Relaxed structures from a DFT study of Si on Hf's site in HfZrO4 (Cmmm)

They can include metastable forms and reference structures, such as a clean host or a free molecule. Learned potentials proposed many of the starting structures, and made any amorphous part.

A periodic cell (Hf11O48SiZr12), relaxed in r2SCAN:
72
Lattice="6.855 -6.8707 0 -6.855 -6.8707 0 0 0 -9.7154" pbc="T T T"
O 0.001 -12.509 -8.312
O -0.004 -1.232 -8.303
Zr -0.001 -10.375 -8.12
O -3.443 -8.983 -8.096
O 3.439 -8.985 -8.096
O -0.004 -8.21 -8.106
Zr -3.514 -6.872 -8.118
Zr 3.506 -6.872 -8.117
O -0.004 -5.533 -8.105
O -3.445 -4.76 -8.098
O 3.436 -4.76 -8.098
Zr -0.003 -3.371 -8.12
O -1.343 -10.365 -6.491
O 1.338 -10.362 -6.49
O -4.796 -6.87 -6.466
O -2.104 -6.872 -6.508
Hf -0.004 -6.874 -6.505
O 2.094 -6.872 -6.508
O 4.789 -6.868 -6.465
Hf -3.43 -3.438 -6.483
O -1.343 -3.382 -6.49
O 1.337 -3.383 -6.49
Hf 3.425 -3.437 -6.482
Hf -0.004 -0.005 -6.521
O -0.003 -12.439 -4.856
Zr -0.004 -10.316 -4.859
O -3.398 -8.986 -4.86
O 3.392 -8.987 -4.86
O -0.004 -8.2 -4.858
Zr -3.391 -6.873 -4.861
Zr 3.381 -6.873 -4.858
O -0.004 -5.543 -4.86
O -3.398 -4.759 -4.859
O 3.39 -4.758 -4.858
Zr -0.003 -3.429 -4.858
O -0.004 -1.303 -4.862
O -4.795 -6.875 -3.252
O 4.789 -6.873 -3.254
O -1.344 -10.363 -3.229
O 1.336 -10.363 -3.228
Hf 3.423 -10.308 -3.236
O -2.104 -6.871 -3.21
Hf -0.003 -6.871 -3.214
O 2.095 -6.871 -3.21
Hf 6.853 -6.868 -3.199
O -1.344 -3.381 -3.228
O 1.336 -3.378 -3.227
Hf 3.423 -3.436 -3.236
Zr -0.004 -10.369 -1.599
O -3.443 -8.984 -1.62
O 3.438 -8.985 -1.622
O -0.004 -8.209 -1.615
Zr -3.509 -6.872 -1.605
Zr 3.508 -6.872 -1.599
O -0.002 -5.534 -1.613
O -3.445 -4.76 -1.621
O 3.435 -4.759 -1.621
Zr -0.005 -3.368 -1.598
O -0.002 -12.512 -1.413
O -0.007 -1.234 -1.409
O -1.355 -10.291 -0.001
O 1.348 -10.288 -0.003
Hf 3.424 -10.308 -0.002
O -4.958 -6.878 -0.004
O -2.141 -6.871 -0.002
Hf -0.006 -6.87 -0.001
O 2.132 -6.872 -0.002
O 4.95 -6.87 -0.001
O -1.355 -3.453 0
O 1.347 -3.451 -0.002
Hf 3.424 -3.436 -0.001
Si 0 0 -0.004

A periodic cell (Hf11O48SiZr12, charge +2), relaxed in r2SCAN:
72
Lattice="6.855 -6.8707 0 -6.855 -6.8707 0 0 0 -9.7154" pbc="T T T"
O -1.345 -10.333 -9.672
O -2.151 -6.855 -9.706
O 4.908 -6.853 -9.704
O -5.427 -6.466 -9.216
O 0.309 -12.607 -8.462
O -0.167 -1.267 -8.31
Zr 0.048 -10.182 -8.124
O 3.42 -8.97 -8.104
O -3.47 -8.94 -8.129
O 0.014 -8.175 -8.108
Zr 3.432 -6.862 -8.102
O -0.015 -5.545 -8.098
O 3.411 -4.751 -8.098
O -3.428 -4.749 -8.092
Zr -0.02 -3.398 -8.128
Zr -3.388 -6.834 -8.043
O -1.329 -10.391 -6.539
O 1.341 -10.36 -6.497
Hf -3.435 -10.291 -6.494
Hf 3.431 -10.286 -6.477
O -4.803 -6.895 -6.485
O -2.101 -6.855 -6.487
O 2.107 -6.869 -6.49
Hf 0.031 -6.845 -6.47
O 4.819 -6.821 -6.507
O -1.34 -3.385 -6.472
O 1.328 -3.35 -6.499
Hf -0.004 -0.185 -6.445
O 0.025 -12.499 -4.872
Zr -0.01 -10.367 -4.873
O -3.397 -8.967 -4.869
O 3.403 -8.967 -4.857
O 0.023 -8.231 -4.887
Zr -3.499 -6.857 -4.893
Zr 3.468 -6.851 -4.868
O 0.041 -5.572 -4.85
O -3.419 -4.756 -4.861
O 3.388 -4.74 -4.866
Zr -0.001 -3.487 -4.848
O 0.014 -1.342 -4.821
O -2.03 -6.874 -3.322
O -1.35 -10.363 -3.243
O 1.318 -10.389 -3.221
Hf -3.439 -10.288 -3.246
Hf 3.41 -10.29 -3.241
Hf 0.092 -6.956 -3.245
O -4.743 -6.87 -3.191
O 2.135 -6.879 -3.231
O 4.818 -6.882 -3.248
Hf -6.825 -6.84 -3.17
O -1.349 -3.409 -3.231
O 1.336 -3.384 -3.22
Zr -3.207 -6.853 -1.77
O -0.021 -5.567 -1.65
Zr -0.033 -10.409 -1.595
O 3.447 -8.975 -1.621
O -3.446 -8.934 -1.597
O -0.047 -8.218 -1.607
Zr 3.49 -6.858 -1.633
O -3.447 -4.785 -1.617
O 3.445 -4.745 -1.631
Zr -0.009 -3.429 -1.607
O -0.096 -12.559 -1.434
O 0.012 -1.258 -1.366
Si 6.618 -7.013 -0.071
O 1.346 -10.274 -0.028
Hf 3.426 -10.302 -0.007
O 2.114 -6.854 -0.023
Hf 0.026 -6.828 -0.026
O -1.361 -3.491 -0.02
O 1.34 -3.472 -0.003
Hf 3.418 -3.435 -0.001

A periodic cell (Hf11O48SiZr12, charge +4), relaxed in r2SCAN:
72
Lattice="6.855 -6.8707 0 -6.855 -6.8707 0 0 0 -9.7154" pbc="T T T"
O -1.352 -10.331 -9.676
O -2.132 -6.859 -9.705
O 4.91 -6.864 -9.713
O 1.335 -3.453 -9.714
O -5.454 -6.483 -9.179
O 0.325 -12.602 -8.479
O -0.147 -1.249 -8.359
Zr 0.027 -10.169 -8.115
O 3.412 -8.969 -8.107
O -3.467 -8.937 -8.13
O 0.01 -8.17 -8.107
Zr 3.429 -6.859 -8.101
O -0.009 -5.541 -8.099
O -3.436 -4.754 -8.097
O 3.408 -4.752 -8.101
Zr -0.029 -3.43 -8.125
Zr -3.344 -6.841 -8.022
O -1.34 -10.382 -6.531
O 1.333 -10.362 -6.496
Hf -3.441 -10.285 -6.491
Hf 3.413 -10.284 -6.476
O -4.789 -6.898 -6.487
O -2.079 -6.856 -6.473
Hf 0.047 -6.854 -6.461
O 2.116 -6.87 -6.487
O 4.837 -6.836 -6.523
O -1.35 -3.369 -6.481
O 1.32 -3.338 -6.506
Hf 0.017 -0.163 -6.421
O 0.026 -12.501 -4.878
Zr -0.023 -10.358 -4.872
O -3.4 -8.968 -4.863
O 3.4 -8.968 -4.854
O 0.03 -8.231 -4.882
Zr -3.492 -6.86 -4.884
Zr 3.488 -6.85 -4.872
O 0.045 -5.567 -4.854
O -3.418 -4.757 -4.865
O 3.393 -4.744 -4.872
Zr -0.01 -3.488 -4.848
O 0.024 -1.337 -4.815
O -2.024 -6.873 -3.319
Hf 0.092 -6.944 -3.251
O -1.354 -10.376 -3.234
O 1.314 -10.403 -3.219
Hf 3.406 -10.302 -3.243
Hf -6.818 -6.852 -3.172
O -4.741 -6.863 -3.183
O 2.137 -6.879 -3.244
O 4.825 -6.874 -3.24
O -1.358 -3.411 -3.231
O 1.33 -3.387 -3.228
Hf 3.41 -3.423 -3.247
Zr -3.198 -6.862 -1.763
Zr -0.039 -10.378 -1.592
O 3.434 -8.977 -1.624
O -3.448 -8.938 -1.602
O -0.035 -8.22 -1.611
Zr 3.464 -6.861 -1.643
O -0.008 -5.561 -1.646
O -3.453 -4.791 -1.607
O 3.43 -4.75 -1.625
Zr -0.014 -3.434 -1.618
O -0.082 -12.574 -1.4
O 0.005 -1.264 -1.387
Si 6.601 -7.012 -0.108
O 1.338 -10.273 -0.022
Hf 3.415 -10.302 -0.006
O 2.113 -6.861 -0.02
Hf 0.029 -6.831 -0.027
O -1.368 -3.48 -0.018
Hf 3.419 -3.427 -0.004

A periodic cell (Hf11O48SiZr12, charge -2), relaxed in r2SCAN:
72
Lattice="6.855 -6.8707 0 -6.855 -6.8707 0 0 0 -9.7154" pbc="T T T"
Hf 0.022 -6.871 -9.706
Zr -3.456 -6.87 -8.15
Zr -0.009 -10.328 -8.095
O -3.436 -8.997 -8.1
O 3.458 -8.983 -8.115
O 0.016 -8.173 -8.097
Zr 3.493 -6.87 -8.141
O 0.016 -5.568 -8.097
O 3.457 -4.757 -8.115
O -3.436 -4.743 -8.1
Zr -0.009 -3.414 -8.094
O -0.056 -12.248 -7.809
O -0.054 -1.494 -7.806
Hf -3.428 -10.304 -6.483
O 1.363 -10.219 -6.457
Hf -6.841 -6.87 -6.547
O -4.753 -6.87 -6.482
O -2.064 -6.87 -6.458
Hf 0 -6.87 -6.49
O 2.099 -6.87 -6.53
O 4.754 -6.871 -6.477
O 1.364 -3.523 -6.457
Hf -3.428 -3.436 -6.483
O -1.369 -10.194 -6.438
O -1.369 -3.546 -6.438
Zr 0.004 -10.306 -4.87
O -3.473 -8.985 -4.859
O 3.439 -8.983 -4.86
Zr -3.421 -6.87 -4.874
Zr 3.404 -6.87 -4.902
O -3.473 -4.755 -4.859
O 3.44 -4.757 -4.86
Zr 0.004 -3.434 -4.871
O -0.009 -12.39 -4.841
O 0.033 -8.188 -4.849
O 0.032 -5.553 -4.849
O -0.009 -1.351 -4.841
O -2.066 -6.87 -3.281
O 2.065 -6.87 -3.273
O 4.744 -6.869 -3.286
Hf 6.848 -6.87 -3.307
O -1.359 -10.277 -3.248
O 1.342 -10.319 -3.221
Hf 3.422 -10.309 -3.248
O -4.781 -6.87 -3.239
Hf -0.017 -6.87 -3.241
O -1.359 -3.464 -3.248
O 1.342 -3.422 -3.221
Hf 3.422 -3.431 -3.248
O -0.139 -12.46 -1.657
Zr 3.401 -6.87 -1.675
O -0.141 -1.283 -1.661
Zr -0.022 -10.331 -1.621
O -3.408 -8.993 -1.637
O 3.414 -8.983 -1.633
O 0.015 -8.207 -1.626
Zr -3.429 -6.87 -1.597
O 0.015 -5.534 -1.625
O 3.414 -4.757 -1.633
O -3.408 -4.747 -1.637
Zr -0.022 -3.409 -1.621
Si 6.585 -6.871 -0.369
O 4.784 -6.87 -0.107
O -1.361 -10.299 -0.013
O 1.341 -10.326 -0.019
Hf 3.416 -10.316 -0.013
O -4.61 -6.87 -0.03
O -2.017 -6.871 -0.009
O 2.105 -6.87 -0.015
O -1.36 -3.442 -0.012
O 1.341 -3.414 -0.02
Hf 3.416 -3.424 -0.013

A periodic cell (Hf11O48SiZr12, charge -2, atomic moments summing to 1.6 μB), relaxed in r2SCAN:
72
Lattice="6.855 -6.8707 0 -6.855 -6.8707 0 0 0 -9.7154" pbc="T T T"
O -1.349 -10.286 -9.714
O -2.052 -6.873 -9.713
O 5.065 -6.873 -9.711
O -1.345 -3.457 -9.714
O 0.005 -12.494 -8.291
O 0.005 -1.251 -8.288
Zr -3.536 -6.872 -8.183
Zr 3.531 -6.872 -8.181
Zr 0.004 -10.369 -8.118
O -3.454 -8.996 -8.1
O 3.452 -8.996 -8.101
O 0.003 -8.226 -8.095
O 0.003 -5.518 -8.096
O -3.453 -4.748 -8.1
O 3.451 -4.749 -8.101
Zr 0.003 -3.373 -8.11
O -1.338 -10.36 -6.491
O 1.341 -10.359 -6.489
O -2.078 -6.872 -6.482
Hf 0 -6.871 -6.503
O 2.082 -6.872 -6.481
Hf -3.426 -3.437 -6.482
O -1.34 -3.385 -6.489
O 1.343 -3.386 -6.486
Hf 3.429 -3.438 -6.482
Hf 0.001 -0.003 -6.537
O -4.813 -6.871 -6.428
O 4.814 -6.871 -6.432
O 0.001 -12.421 -4.858
Zr 0.001 -10.326 -4.857
O -3.391 -8.999 -4.859
O 3.392 -8.999 -4.857
O 0.001 -8.212 -4.858
Zr -3.39 -6.872 -4.859
Zr 3.392 -6.872 -4.856
O 0.001 -5.533 -4.858
O -3.392 -4.745 -4.858
O 3.394 -4.746 -4.857
Zr 0 -3.42 -4.857
O 0.001 -1.323 -4.859
O -4.812 -6.872 -3.283
O 4.814 -6.872 -3.287
O -1.34 -10.359 -3.227
O 1.341 -10.359 -3.225
O -2.08 -6.872 -3.233
Hf 0.001 -6.871 -3.212
O 2.079 -6.872 -3.233
Hf -3.427 -3.437 -3.233
O -1.342 -3.386 -3.229
O 1.343 -3.385 -3.227
Hf 3.428 -3.437 -3.233
Hf 0 -0.002 -3.186
Zr -0.002 -10.369 -1.599
O -3.45 -8.995 -1.615
O 3.455 -8.995 -1.615
O -0.002 -8.226 -1.621
O -0.001 -5.518 -1.62
O -3.449 -4.749 -1.615
O 3.454 -4.749 -1.615
Zr -0.002 -3.372 -1.606
Zr -3.529 -6.872 -1.535
Zr 3.537 -6.872 -1.532
O -0.002 -12.494 -1.426
O -0.002 -1.25 -1.428
Si 0.001 -13.737 -0.004
O 1.351 -10.286 -0.003
O -5.063 -6.873 -0.006
Hf 0 -6.872 0
O 2.053 -6.873 -0.004
O 1.347 -3.457 -0.002
Hf -3.426 -3.437 -0.001
Hf 3.428 -3.437 -0.001

A periodic cell (Hf11O48SiZr12, charge -1, atomic moments summing to 0.7 μB), relaxed in r2SCAN:
72
Lattice="6.855 -6.8707 0 -6.855 -6.8707 0 0 0 -9.7154" pbc="T T T"
O 4.943 -6.871 -9.714
O 0.002 -12.509 -8.308
O 0.001 -1.235 -8.304
Zr -0.002 -10.391 -8.119
O -3.448 -8.984 -8.096
O 3.44 -8.985 -8.096
O -0.003 -8.214 -8.105
Zr -3.52 -6.872 -8.128
Zr 3.506 -6.872 -8.127
O -0.002 -5.53 -8.105
O -3.448 -4.76 -8.097
O 3.439 -4.759 -8.097
Zr -0.002 -3.355 -8.118
O -1.349 -10.348 -6.49
O 1.341 -10.345 -6.488
Hf 3.424 -10.308 -6.483
O -4.793 -6.871 -6.462
O -2.1 -6.872 -6.501
Hf -0.005 -6.873 -6.508
O 2.09 -6.872 -6.501
O 4.788 -6.87 -6.467
O -1.349 -3.398 -6.49
O 1.342 -3.4 -6.488
Hf 3.424 -3.436 -6.483
Hf -0.004 -0.004 -6.522
O -0.003 -12.423 -4.858
Zr -0.004 -10.322 -4.859
O -3.407 -8.987 -4.859
O 3.401 -8.987 -4.86
O -0.004 -8.199 -4.859
Zr -3.393 -6.872 -4.859
Zr 3.386 -6.872 -4.86
O -0.004 -5.545 -4.859
O -3.408 -4.757 -4.858
O 3.4 -4.756 -4.859
Zr -0.004 -3.423 -4.859
O -0.004 -1.32 -4.86
O -4.795 -6.873 -3.251
O 4.786 -6.872 -3.257
O -1.349 -10.344 -3.231
O 1.341 -10.346 -3.229
Hf 3.424 -10.306 -3.236
O -2.098 -6.871 -3.217
Hf -0.001 -6.871 -3.21
O 2.092 -6.872 -3.218
Hf 6.851 -6.87 -3.197
O -1.349 -3.399 -3.231
O 1.341 -3.396 -3.229
Hf 3.424 -3.437 -3.235
Zr -0.005 -10.387 -1.6
O -3.446 -8.984 -1.622
O 3.441 -8.984 -1.622
O -0.005 -8.214 -1.614
Zr -3.512 -6.872 -1.593
Zr 3.514 -6.872 -1.59
O -0.004 -5.53 -1.613
O -3.446 -4.759 -1.622
O 3.44 -4.76 -1.622
Zr -0.005 -3.353 -1.6
O -0.007 -12.509 -1.413
O -0.008 -1.235 -1.411
O -1.36 -10.298 -0.002
O 1.353 -10.297 -0.002
Hf 3.424 -10.307 -0.002
O -4.951 -6.873 -0.005
O -2.123 -6.872 0
Hf -0.004 -6.871 -0.001
O 2.115 -6.872 -0.003
Si 6.854 -6.871 -0.003
O -1.36 -3.446 -0.001
O 1.353 -3.445 -0.001
Hf 3.424 -3.436 -0.002

A periodic cell (Hf11O48SiZr12, charge +1, atomic moments summing to 0.9 μB), relaxed in r2SCAN:
72
Lattice="6.855 -6.8707 0 -6.855 -6.8707 0 0 0 -9.7154" pbc="T T T"
O -0.003 -12.518 -8.329
O -0.002 -1.227 -8.32
Zr -0.004 -10.349 -8.12
O -3.449 -8.98 -8.101
O 3.441 -8.979 -8.102
O -0.004 -8.207 -8.105
Zr -3.485 -6.873 -8.097
Zr 3.476 -6.873 -8.097
O -0.003 -5.537 -8.105
O -3.448 -4.764 -8.102
O 3.44 -4.765 -8.103
Zr -0.003 -3.395 -8.121
O -1.343 -10.369 -6.494
O 1.336 -10.367 -6.495
O -4.801 -6.869 -6.473
O -2.104 -6.871 -6.503
Hf -0.006 -6.872 -6.497
O 2.096 -6.872 -6.505
O 4.793 -6.87 -6.474
Hf -3.431 -3.437 -6.482
O -1.343 -3.378 -6.494
O 1.335 -3.38 -6.494
Hf 3.423 -3.438 -6.481
Hf -0.004 -0.005 -6.508
O -0.004 -12.44 -4.857
Zr -0.004 -10.313 -4.861
O -3.398 -8.985 -4.861
O 3.39 -8.985 -4.86
O -0.003 -8.199 -4.858
Zr -3.404 -6.872 -4.859
Zr 3.397 -6.872 -4.86
O -0.004 -5.543 -4.859
O -3.398 -4.758 -4.859
O 3.39 -4.759 -4.858
Zr -0.003 -3.429 -4.859
O -0.004 -1.302 -4.862
O -1.342 -10.365 -3.226
O 1.335 -10.365 -3.225
Hf 3.424 -10.307 -3.237
O -4.8 -6.874 -3.245
O -2.103 -6.871 -3.216
Hf -0.004 -6.871 -3.221
O 2.097 -6.872 -3.214
O 4.792 -6.874 -3.246
Hf 6.851 -6.866 -3.21
O -1.342 -3.376 -3.224
O 1.335 -3.375 -3.224
Hf 3.424 -3.435 -3.238
Zr -0.005 -10.346 -1.598
O -3.445 -8.979 -1.617
O 3.44 -8.98 -1.616
O -0.003 -8.207 -1.615
Zr -3.485 -6.872 -1.619
Zr 3.477 -6.872 -1.619
O -0.003 -5.536 -1.614
O -3.447 -4.764 -1.617
O 3.441 -4.763 -1.617
Zr -0.005 -3.396 -1.597
O -0.002 -12.517 -1.4
O -0.002 -1.226 -1.39
O -1.354 -10.29 -0.001
O 1.348 -10.291 -0.002
O -4.992 -6.872 0
O -2.143 -6.872 -0.002
Hf -0.005 -6.872 -0.001
O 2.134 -6.872 -0.001
O 4.989 -6.872 -0.004
O -1.355 -3.454 -0.001
O 1.348 -3.453 -0.003
Hf -3.431 -3.438 -0.001
Hf 3.424 -3.436 -0.001
Si 0 -0.001 -0.002

A periodic cell (Hf11O48SiZr12, charge +3, atomic moments summing to 0.9 μB), relaxed in r2SCAN:
72
Lattice="6.855 -6.8707 0 -6.855 -6.8707 0 0 0 -9.7154" pbc="T T T"
O -1.341 -10.319 -9.675
O -2.127 -6.862 -9.702
O 1.342 -3.455 -9.714
O -5.578 -6.477 -9.136
O 0.269 -12.574 -8.386
O -0.132 -1.225 -8.414
Zr 0.045 -10.178 -8.113
O 3.418 -8.971 -8.107
O -3.456 -8.938 -8.129
O 0.02 -8.173 -8.102
Zr 3.424 -6.861 -8.102
O -0.001 -5.566 -8.098
O -3.436 -4.767 -8.099
O 3.411 -4.754 -8.1
Zr -0.001 -3.504 -8.127
Zr -3.312 -6.846 -8.005
O -1.325 -10.391 -6.527
Hf -3.429 -10.292 -6.492
O 1.344 -10.349 -6.486
Hf 3.428 -10.286 -6.479
O -4.784 -6.904 -6.493
O -2.064 -6.864 -6.464
Hf 0.062 -6.864 -6.451
O 2.126 -6.874 -6.487
O 4.845 -6.853 -6.529
O -1.33 -3.356 -6.498
O 1.33 -3.338 -6.508
Hf 0.021 -0.104 -6.385
O 0.04 -12.486 -4.864
Zr -0.008 -10.338 -4.864
O -3.391 -8.97 -4.864
O 3.409 -8.974 -4.854
O 0.037 -8.221 -4.872
Zr -3.497 -6.864 -4.879
Zr 3.496 -6.86 -4.871
O 0.052 -5.56 -4.86
O -3.406 -4.762 -4.869
O 3.398 -4.749 -4.874
Zr -0.001 -3.47 -4.853
O 0.031 -1.32 -4.811
O -2.021 -6.869 -3.32
Hf 0.098 -6.926 -3.25
O -1.345 -10.371 -3.238
O 1.322 -10.4 -3.218
Hf 3.414 -10.305 -3.241
O -4.734 -6.863 -3.185
O 2.141 -6.876 -3.248
O 4.829 -6.875 -3.243
Hf -6.813 -6.845 -3.168
O -1.343 -3.412 -3.233
O 1.335 -3.386 -3.226
Hf 3.418 -3.43 -3.247
Zr -3.186 -6.864 -1.759
Zr 3.459 -6.864 -1.652
Zr -0.029 -10.378 -1.593
O 3.443 -8.981 -1.626
O -3.441 -8.938 -1.602
O -0.032 -8.218 -1.622
O -0.008 -5.566 -1.639
O -3.448 -4.797 -1.603
O 3.44 -4.751 -1.625
Zr -0.005 -3.441 -1.614
O -0.099 -12.566 -1.41
O 0.015 -1.254 -1.399
Si 6.563 -6.997 -0.175
Hf -3.426 -10.303 -0.002
O 1.346 -10.285 -0.02
Hf 3.426 -10.3 -0.006
Hf 0.036 -6.858 -0.035
O 2.115 -6.865 -0.025
O 4.903 -6.874 0
O -1.351 -3.475 -0.007

A periodic cell (Hf23O96SiZr24), relaxed in r2SCAN:
144
Lattice="-13.71 0 0 -6.855 -6.8707 9.7154 -6.855 6.8707 9.7154" pbc="T T T"
O -11.809 0 -0.001
O -8.979 0 0
Hf -6.854 0 0
O -4.73 0 0
O -1.902 0.001 0
Zr -10.357 0 1.593
Zr -3.352 0 1.594
O -15.774 0.001 3.234
Hf -13.71 -0.002 3.153
O -11.645 0.001 3.234
O -8.953 0 3.207
Hf -6.855 0 3.236
O -4.757 0 3.207
O -13.709 -1.314 4.797
Zr -10.264 0 4.847
Zr -3.445 0.001 4.847
O -13.71 1.314 4.798
Zr -6.855 -3.441 4.871
O -10.266 -2.114 4.861
O -3.443 -2.113 4.861
O -6.854 -1.325 4.862
O -6.855 1.327 4.862
O -10.266 2.114 4.861
O -3.443 2.114 4.861
Zr -6.855 3.443 4.871
Hf -13.71 0 6.438
O -8.195 -3.48 6.5
O -5.514 -3.481 6.5
Hf -17.136 -3.44 6.48
O -15.054 -3.427 6.468
O -12.365 -3.427 6.468
Hf -10.283 -3.44 6.48
O -15.789 0 6.459
O -11.63 0 6.459
O -8.938 0 6.475
Hf -6.854 0.002 6.498
O -4.771 0.001 6.475
Hf -17.136 3.441 6.48
O -15.054 3.427 6.468
O -12.365 3.427 6.468
Hf -10.284 3.441 6.48
O -8.195 3.481 6.5
O -5.514 3.482 6.501
O -13.71 -5.547 8.101
O -17.143 -4.757 8.103
O -10.276 -4.757 8.103
Zr -6.855 -3.493 8.126
Zr -13.709 -3.427 8.092
O -17.127 -2.111 8.09
O -10.292 -2.111 8.09
O -13.71 -1.317 8.079
O -6.854 -1.339 8.097
Zr -17.13 0 8.092
Zr -10.289 0 8.092
O -13.71 1.317 8.079
O -6.855 1.341 8.098
O -17.127 2.112 8.09
O -10.292 2.112 8.09
Zr -13.71 3.428 8.092
Zr -6.855 3.497 8.126
O -17.143 4.758 8.103
O -10.276 4.758 8.103
O -13.71 5.547 8.101
O -6.854 -5.641 8.324
O -6.855 5.643 8.325
Si -20.562 -6.869 9.714
O -19.209 -3.407 9.715
Hf -17.132 -3.429 9.715
O -15.052 -3.422 9.715
O -12.367 -3.423 9.715
Hf -10.287 -3.429 9.715
O -8.21 -3.407 9.715
O -18.475 0 9.715
O -15.787 0 9.715
Hf -13.71 0 9.715
O -11.632 0.001 9.715
O -8.943 0 9.716
Hf -6.854 0.001 9.715
O -19.21 3.408 9.715
Hf -17.132 3.43 9.715
O -15.052 3.423 9.715
O -12.367 3.423 9.715
Hf -10.287 3.429 9.715
O -8.21 3.408 9.715
O -20.564 -5.642 11.105
O -20.564 5.642 11.108
O -13.71 -5.546 11.33
O -17.143 -4.757 11.328
O -10.276 -4.757 11.328
Zr -20.564 -3.496 11.304
Zr -13.709 -3.427 11.339
O -17.127 -2.111 11.341
O -10.292 -2.111 11.341
O -20.564 -1.34 11.333
Zr -17.13 0 11.338
Zr -10.289 0 11.338
O -20.564 1.34 11.333
O -17.127 2.112 11.341
O -10.292 2.112 11.341
Zr -13.71 3.428 11.338
Zr -20.564 3.495 11.305
O -17.143 4.758 11.328
O -10.276 4.758 11.328
O -13.709 5.547 11.33
O -13.709 -1.317 11.351
O -13.71 1.317 11.351
O -21.905 -3.481 12.93
O -19.224 -3.48 12.93
Hf -20.564 -0.001 12.933
O -21.905 3.481 12.931
O -19.224 3.48 12.931
Hf -17.136 -3.44 12.951
O -15.054 -3.426 12.963
O -12.365 -3.426 12.963
Hf -10.283 -3.44 12.951
O -22.648 0 12.956
O -18.481 0 12.956
O -15.789 0.001 12.972
Hf -13.71 0 12.992
O -11.63 0.001 12.971
Hf -17.136 3.441 12.951
O -15.054 3.427 12.963
O -12.365 3.427 12.963
Hf -10.283 3.441 12.951
Zr -20.564 -3.442 14.56
O -23.976 -2.113 14.57
O -17.153 -2.113 14.57
O -20.564 -1.326 14.569
O -13.709 -1.313 14.632
Zr -23.974 0 14.582
Zr -17.155 0 14.584
O -20.565 1.326 14.569
O -13.71 1.314 14.633
O -23.976 2.114 14.57
O -17.153 2.114 14.57
Zr -20.564 3.441 14.56
O -22.663 0 16.224
Hf -20.564 0 16.195
O -18.467 0 16.224
O -15.774 0 16.197
O -11.645 0 16.197
Hf -13.709 0.002 16.277
Zr -24.066 0 17.837
Zr -17.061 0 17.837

A periodic cell (Hf23O96SiZr24, charge +2), relaxed in r2SCAN:
144
Lattice="-13.71 0 0 -6.855 -6.8707 9.7154 -6.855 6.8707 9.7154" pbc="T T T"
O -9.017 -0.004 0.02
Hf -6.84 -0.01 0.012
O -1.941 0.003 0.019
Zr -3.421 -0.021 1.629
Zr -10.24 0.023 1.719
Hf -13.703 -0.17 3.249
O -15.753 0.036 3.21
O -8.943 0 3.249
O -4.753 -0.018 3.231
O -11.644 -0.031 3.263
Hf -6.825 -0.01 3.251
O -13.718 -1.358 4.85
O -13.703 1.257 4.795
Zr -13.709 3.378 4.843
O -10.274 -2.114 4.871
O -3.435 -2.119 4.864
O -6.85 -1.346 4.86
Zr -17.125 -0.002 4.87
Zr -10.293 0 4.908
O -6.847 1.304 4.872
O -17.144 2.108 4.874
O -10.268 2.108 4.866
Zr -6.846 3.426 4.874
O -15.06 -3.461 6.474
O -12.367 -3.454 6.479
O -8.2 -3.495 6.496
O -5.522 -3.51 6.514
Hf -17.147 -3.437 6.478
Hf -10.286 -3.446 6.481
O -15.784 -0.005 6.473
Hf -13.714 0.001 6.491
O -11.635 -0.014 6.489
O -8.935 -0.014 6.487
Hf -6.848 -0.048 6.487
O -4.762 -0.017 6.472
Hf -17.139 3.439 6.478
O -15.055 3.418 6.466
O -12.37 3.411 6.469
Hf -10.282 3.433 6.486
O -8.193 3.472 6.501
O -5.509 3.481 6.506
O -13.74 -5.582 8.09
O -17.136 -4.789 8.113
O -10.268 -4.776 8.103
Zr -6.878 -3.538 8.127
Zr -13.712 -3.445 8.099
O -17.121 -2.122 8.092
O -10.274 -2.129 8.102
O -6.864 -1.362 8.114
O -13.715 -1.335 8.094
Zr -17.131 -0.002 8.101
Zr -10.28 -0.014 8.11
O -13.715 1.304 8.097
O -6.84 1.317 8.082
O -17.134 2.12 8.091
O -10.296 2.099 8.09
Zr -13.713 3.41 8.098
Zr -6.854 3.428 8.118
O -17.159 4.798 8.123
O -10.277 4.754 8.112
O -13.737 5.536 8.103
O -6.948 -5.694 8.293
O -6.835 5.606 8.362
Si -7.092 6.722 9.643
O -12.361 -3.454 9.715
O -19.201 -3.417 9.699
Hf -17.118 -3.429 9.72
O -15.046 -3.445 9.724
Hf -10.282 -3.449 9.722
O -18.478 0.002 9.715
O -15.79 -0.005 9.72
Hf -13.711 -0.019 9.734
O -11.628 -0.015 9.72
O -8.926 -0.007 9.715
Hf -6.844 0.024 9.687
O -19.224 3.401 9.728
Hf -17.142 3.428 9.72
O -15.062 3.426 9.718
O -12.377 3.419 9.718
Hf -10.299 3.409 9.717
O -8.218 3.371 9.698
O -11.6 6.858 9.706
O -8.188 -3.475 9.767
O -19.143 -6.472 10.219
O -20.254 -5.742 10.978
O -20.728 5.596 11.119
O -13.716 -5.567 11.34
O -17.126 -4.759 11.342
O -10.297 -4.783 11.33
Zr -13.692 -3.442 11.344
Zr -20.502 -3.316 11.312
O -17.139 -2.112 11.34
O -10.272 -2.128 11.343
O -20.542 -1.315 11.332
Zr -17.138 0.007 11.332
Zr -10.267 -0.012 11.312
O -20.572 1.324 11.338
O -17.135 2.122 11.347
O -10.288 2.098 11.345
Zr -13.721 3.412 11.342
Zr -20.598 3.453 11.31
O -10.281 4.745 11.333
O -17.183 4.791 11.311
O -13.721 5.542 11.339
O -13.708 -1.335 11.354
O -13.716 1.304 11.356
O -21.879 -3.538 12.892
O -19.209 -3.487 12.937
Hf -10.271 -3.462 12.948
O -11.635 -0.013 12.933
O -19.242 3.503 12.933
O -12.352 -3.45 12.966
Hf -17.117 -3.428 12.966
O -15.042 -3.433 12.967
O -22.644 -0.009 12.958
Hf -20.556 0.017 12.962
O -18.474 -0.004 12.961
O -15.783 -0.01 12.96
Hf -13.718 -0.023 12.982
Hf -17.15 3.448 12.957
O -15.066 3.429 12.967
O -12.374 3.414 12.966
Hf -10.294 3.422 12.956
O -21.915 3.45 12.959
Zr -10.331 -0.012 14.507
O -23.971 -2.12 14.561
O -17.145 -2.113 14.578
O -20.542 -1.355 14.553
O -13.679 -1.326 14.628
Zr -17.108 -0.004 14.564
O -20.53 1.297 14.581
O -13.689 1.29 14.636
O -17.156 2.11 14.563
O -10.286 2.096 14.576
Zr -20.568 3.382 14.578
Zr -13.714 3.415 14.588
O -22.59 -0.015 16.116
Hf -20.473 -0.051 16.188
O -18.438 -0.012 16.216
O -15.753 -0.035 16.201
O -11.592 -0.009 16.241
Hf -13.675 0.005 16.26
Zr -23.777 0.011 17.659
Zr -17.081 -0.007 17.807
